Relaxed structures: SnBi2S2Te2

In SnBi2S2Te2, every Sn atom was replaced by Ge or Pb. Each began in the structure of SnBi2S2Te2, and the atoms and the lattice relaxed within its symmetry.

PbBi2S2Te2 (I-4m2), unstable to distortion according to a learned potential, relaxed in PBE (GPAW):
{"group": "I-4m2", "cell": {"a": 6.189, "c": 11.509}, "sites": [["Bi", "2b", 0, 0, 0.5], ["Bi", "2d", 0, 0.5, 0.75], ["Pb", "2a", 0, 0, 0], ["S", "4e", 0, 0, 0.2565], ["Te", "4f", 0, 0.5, 0.0244]]}

GeBi2S2Te2 (I-4m2), held on the lattice of SnBi2S2Te2, relaxed in PBE (GPAW):
{"group": "I-4m2", "cell": {"a": 6.122, "c": 11.349}, "sites": [["Bi", "2b", 0, 0, 0.5], ["Bi", "2d", 0, 0.5, 0.75], ["Ge", "2a", 0, 0, 0], ["S", "4e", 0, 0, 0.2451], ["Te", "4f", 0, 0.5, 0.0265]]}
